Relaxed structures: MgCd3S3Se

Biaxial strain was applied to MgCd3S3Se in the (100) plane. Positive strain is tensile. Indices refer to the conventional cell of the ordered crystal (Pmmm). The atoms and the rest of the lattice relaxed, so that the only stress is the imposed one.

MgCd3S3Se (Pmmm), relaxed in HSE06 (VASP):
{"group": "Pmmm", "cell": {"a": 3.862, "b": 5.461, "c": 7.727}, "sites": [["Cd", "1c", 0, 0, 0.5], ["Cd", "2t", 0.5, 0.5, 0.2566], ["Mg", "1a", 0, 0, 0], ["S", "1g", 0, 0.5, 0.5], ["S", "2s", 0.5, 0, 0.2429], ["Se", "1e", 0, 0.5, 0]]}

MgCd3S3Se (Pmmm), relaxed in PBEsol (VASP):
{"group": "Pmmm", "cell": {"a": 3.834, "b": 5.424, "c": 7.664}, "sites": [["Cd", "1c", 0, 0, 0.5], ["Cd", "2t", 0.5, 0.5, 0.2576], ["Mg", "1a", 0, 0, 0], ["S", "1g", 0, 0.5, 0.5], ["S", "2s", 0.5, 0, 0.2445], ["Se", "1e", 0, 0.5, 0]]}

MgCd3S3Se (Pmmm), relaxed in r2SCAN (VASP):
{"group": "Pmmm", "cell": {"a": 3.865, "b": 5.466, "c": 7.732}, "sites": [["Cd", "1c", 0, 0, 0.5], ["Cd", "2t", 0.5, 0.5, 0.2568], ["Mg", "1a", 0, 0, 0], ["S", "1g", 0, 0.5, 0.5], ["S", "2s", 0.5, 0, 0.243], ["Se", "1e", 0, 0.5, 0]]}

MgCd3S3Se (Pmmm), relaxed in BEEF-vdW (VASP):
{"group": "Pmmm", "cell": {"a": 3.914, "b": 5.548, "c": 7.839}, "sites": [["Cd", "1c", 0, 0, 0.5], ["Cd", "2t", 0.5, 0.5, 0.257], ["Mg", "1a", 0, 0, 0], ["S", "1g", 0, 0.5, 0.5], ["S", "2s", 0.5, 0, 0.241], ["Se", "1e", 0, 0.5, 0]]}

MgCd3S3Se (Pmmm), relaxed in optB88-vdW (SIESTA):
{"group": "Pmmm", "cell": {"a": 3.9, "b": 5.51, "c": 7.801}, "sites": [["Cd", "1c", 0, 0, 0.5], ["Cd", "2t", 0.5, 0.5, 0.2581], ["Mg", "1a", 0, 0, 0], ["S", "1g", 0, 0.5, 0.5], ["S", "2s", 0.5, 0, 0.243], ["Se", "1e", 0, 0.5, 0]]}

MgCd3S3Se (Pmmm), -0.75% biaxial strain in the (100) plane, relaxed in HSE06 (VASP):
{"group": "Pmmm", "cell": {"a": 3.886, "b": 5.42, "c": 7.669}, "sites": [["Cd", "1c", 0, 0, 0.5], ["Cd", "2t", 0.5, 0.5, 0.2566], ["Mg", "1a", 0, 0, 0], ["S", "1g", 0, 0.5, 0.5], ["S", "2s", 0.5, 0, 0.2428], ["Se", "1e", 0, 0.5, 0]]}

MgCd3S3Se (Pmmm), -0.75% biaxial strain in the (100) plane, relaxed in PBEsol (VASP):
{"group": "Pmmm", "cell": {"a": 3.858, "b": 5.383, "c": 7.606}, "sites": [["Cd", "1c", 0, 0, 0.5], ["Cd", "2t", 0.5, 0.5, 0.2576], ["Mg", "1a", 0, 0, 0], ["S", "1g", 0, 0.5, 0.5], ["S", "2s", 0.5, 0, 0.2444], ["Se", "1e", 0, 0.5, 0]]}

MgCd3S3Se (Pmmm), -0.75% biaxial strain in the (100) plane, relaxed in r2SCAN (VASP):
{"group": "Pmmm", "cell": {"a": 3.888, "b": 5.426, "c": 7.674}, "sites": [["Cd", "1c", 0, 0, 0.5], ["Cd", "2t", 0.5, 0.5, 0.2568], ["Mg", "1a", 0, 0, 0], ["S", "1g", 0, 0.5, 0.5], ["S", "2s", 0.5, 0, 0.2429], ["Se", "1e", 0, 0.5, 0]]}

MgCd3S3Se (Pmmm), -0.75% biaxial strain in the (100) plane, relaxed in BEEF-vdW (VASP):
{"group": "Pmmm", "cell": {"a": 3.937, "b": 5.506, "c": 7.78}, "sites": [["Cd", "1c", 0, 0, 0.5], ["Cd", "2t", 0.5, 0.5, 0.257], ["Mg", "1a", 0, 0, 0], ["S", "1g", 0, 0.5, 0.5], ["S", "2s", 0.5, 0, 0.241], ["Se", "1e", 0, 0.5, 0]]}

MgCd3S3Se (Pmmm), -0.75% biaxial strain in the (100) plane, relaxed in optB88-vdW (SIESTA):
{"group": "Pmmm", "cell": {"a": 3.922, "b": 5.469, "c": 7.743}, "sites": [["Cd", "1c", 0, 0, 0.5], ["Cd", "2t", 0.5, 0.5, 0.2581], ["Mg", "1a", 0, 0, 0], ["S", "1g", 0, 0.5, 0.5], ["S", "2s", 0.5, 0, 0.243], ["Se", "1e", 0, 0.5, 0]]}

MgCd3S3Se (Pmmm), +0.75% biaxial strain in the (100) plane, relaxed in HSE06 (VASP):
{"group": "Pmmm", "cell": {"a": 3.84, "b": 5.502, "c": 7.785}, "sites": [["Cd", "1c", 0, 0, 0.5], ["Cd", "2t", 0.5, 0.5, 0.2566], ["Mg", "1a", 0, 0, 0], ["S", "1g", 0, 0.5, 0.5], ["S", "2s", 0.5, 0, 0.243], ["Se", "1e", 0, 0.5, 0]]}

MgCd3S3Se (Pmmm), +0.75% biaxial strain in the (100) plane, relaxed in PBEsol (VASP):
{"group": "Pmmm", "cell": {"a": 3.81, "b": 5.464, "c": 7.721}, "sites": [["Cd", "1c", 0, 0, 0.5], ["Cd", "2t", 0.5, 0.5, 0.2577], ["Mg", "1a", 0, 0, 0], ["S", "1g", 0, 0.5, 0.5], ["S", "2s", 0.5, 0, 0.2446], ["Se", "1e", 0, 0.5, 0]]}

MgCd3S3Se (Pmmm), +0.75% biaxial strain in the (100) plane, relaxed in r2SCAN (VASP):
{"group": "Pmmm", "cell": {"a": 3.843, "b": 5.508, "c": 7.79}, "sites": [["Cd", "1c", 0, 0, 0.5], ["Cd", "2t", 0.5, 0.5, 0.2569], ["Mg", "1a", 0, 0, 0], ["S", "1g", 0, 0.5, 0.5], ["S", "2s", 0.5, 0, 0.2431], ["Se", "1e", 0, 0.5, 0]]}

MgCd3S3Se (Pmmm), +0.75% biaxial strain in the (100) plane, relaxed in BEEF-vdW (VASP):
{"group": "Pmmm", "cell": {"a": 3.892, "b": 5.589, "c": 7.898}, "sites": [["Cd", "1c", 0, 0, 0.5], ["Cd", "2t", 0.5, 0.5, 0.257], ["Mg", "1a", 0, 0, 0], ["S", "1g", 0, 0.5, 0.5], ["S", "2s", 0.5, 0, 0.241], ["Se", "1e", 0, 0.5, 0]]}

MgCd3S3Se (Pmmm), +0.75% biaxial strain in the (100) plane, relaxed in optB88-vdW (SIESTA):
{"group": "Pmmm", "cell": {"a": 3.878, "b": 5.551, "c": 7.86}, "sites": [["Cd", "1c", 0, 0, 0.5], ["Cd", "2t", 0.5, 0.5, 0.2581], ["Mg", "1a", 0, 0, 0], ["S", "1g", 0, 0.5, 0.5], ["S", "2s", 0.5, 0, 0.2431], ["Se", "1e", 0, 0.5, 0]]}

MgCd3S3Se (Pmmm), +1.5% biaxial strain in the (100) plane, relaxed in HSE06 (VASP):
{"group": "Pmmm", "cell": {"a": 3.82, "b": 5.543, "c": 7.843}, "sites": [["Cd", "1c", 0, 0, 0.5], ["Cd", "2t", 0.5, 0.5, 0.2566], ["Mg", "1a", 0, 0, 0], ["S", "1g", 0, 0.5, 0.5], ["S", "2s", 0.5, 0, 0.2431], ["Se", "1e", 0, 0.5, 0]]}

MgCd3S3Se (Pmmm), +1.5% biaxial strain in the (100) plane, relaxed in PBEsol (VASP):
{"group": "Pmmm", "cell": {"a": 3.788, "b": 5.505, "c": 7.779}, "sites": [["Cd", "1c", 0, 0, 0.5], ["Cd", "2t", 0.5, 0.5, 0.2577], ["Mg", "1a", 0, 0, 0], ["S", "1g", 0, 0.5, 0.5], ["S", "2s", 0.5, 0, 0.2448], ["Se", "1e", 0, 0.5, 0]]}

MgCd3S3Se (Pmmm), +1.5% biaxial strain in the (100) plane, relaxed in r2SCAN (VASP):
{"group": "Pmmm", "cell": {"a": 3.822, "b": 5.549, "c": 7.848}, "sites": [["Cd", "1c", 0, 0, 0.5], ["Cd", "2t", 0.5, 0.5, 0.2569], ["Mg", "1a", 0, 0, 0], ["S", "1g", 0, 0.5, 0.5], ["S", "2s", 0.5, 0, 0.2431], ["Se", "1e", 0, 0.5, 0]]}

MgCd3S3Se (Pmmm), +1.5% biaxial strain in the (100) plane, relaxed in BEEF-vdW (VASP):
{"group": "Pmmm", "cell": {"a": 3.872, "b": 5.631, "c": 7.957}, "sites": [["Cd", "1c", 0, 0, 0.5], ["Cd", "2t", 0.5, 0.5, 0.257], ["Mg", "1a", 0, 0, 0], ["S", "1g", 0, 0.5, 0.5], ["S", "2s", 0.5, 0, 0.2411], ["Se", "1e", 0, 0.5, 0]]}

MgCd3S3Se (Pmmm), +1.5% biaxial strain in the (100) plane, relaxed in optB88-vdW (SIESTA):
{"group": "Pmmm", "cell": {"a": 3.856, "b": 5.593, "c": 7.918}, "sites": [["Cd", "1c", 0, 0, 0.5], ["Cd", "2t", 0.5, 0.5, 0.2581], ["Mg", "1a", 0, 0, 0], ["S", "1g", 0, 0.5, 0.5], ["S", "2s", 0.5, 0, 0.2431], ["Se", "1e", 0, 0.5, 0]]}

MgCd3S3Se (Pmmm), +1.5% biaxial strain in the (100) plane, other dimensions held, relaxed in HSE06 (VASP):
{"group": "Pmmm", "cell": {"a": 3.863, "b": 5.543, "c": 7.843}, "sites": [["Cd", "1c", 0, 0, 0.5], ["Cd", "2t", 0.5, 0.5, 0.2567], ["Mg", "1a", 0, 0, 0], ["S", "1g", 0, 0.5, 0.5], ["S", "2s", 0.5, 0, 0.2434], ["Se", "1e", 0, 0.5, 0]]}

MgCd3S3Se (Pmmm), +1.5% biaxial strain in the (100) plane, other dimensions held, relaxed in PBEsol (VASP):
{"group": "Pmmm", "cell": {"a": 3.834, "b": 5.505, "c": 7.779}, "sites": [["Cd", "1c", 0, 0, 0.5], ["Cd", "2t", 0.5, 0.5, 0.2577], ["Mg", "1a", 0, 0, 0], ["S", "1g", 0, 0.5, 0.5], ["S", "2s", 0.5, 0, 0.2451], ["Se", "1e", 0, 0.5, 0]]}

MgCd3S3Se (Pmmm), +1.5% biaxial strain in the (100) plane, other dimensions held, relaxed in r2SCAN (VASP):
{"group": "Pmmm", "cell": {"a": 3.866, "b": 5.549, "c": 7.848}, "sites": [["Cd", "1c", 0, 0, 0.5], ["Cd", "2t", 0.5, 0.5, 0.2569], ["Mg", "1a", 0, 0, 0], ["S", "1g", 0, 0.5, 0.5], ["S", "2s", 0.5, 0, 0.2434], ["Se", "1e", 0, 0.5, 0]]}

MgCd3S3Se (Pmmm), +1.5% biaxial strain in the (100) plane, other dimensions held, relaxed in BEEF-vdW (VASP):
{"group": "Pmmm", "cell": {"a": 3.914, "b": 5.631, "c": 7.957}, "sites": [["Cd", "1c", 0, 0, 0.5], ["Cd", "2t", 0.5, 0.5, 0.2569], ["Mg", "1a", 0, 0, 0], ["S", "1g", 0, 0.5, 0.5], ["S", "2s", 0.5, 0, 0.2412], ["Se", "1e", 0, 0.5, 0]]}

MgCd3S3Se (Pmmm), +1.5% biaxial strain in the (100) plane, other dimensions held, relaxed in optB88-vdW (SIESTA):
{"group": "Pmmm", "cell": {"a": 3.9, "b": 5.593, "c": 7.918}, "sites": [["Cd", "1c", 0, 0, 0.5], ["Cd", "2t", 0.5, 0.5, 0.2581], ["Mg", "1a", 0, 0, 0], ["S", "1g", 0, 0.5, 0.5], ["S", "2s", 0.5, 0, 0.2434], ["Se", "1e", 0, 0.5, 0]]}
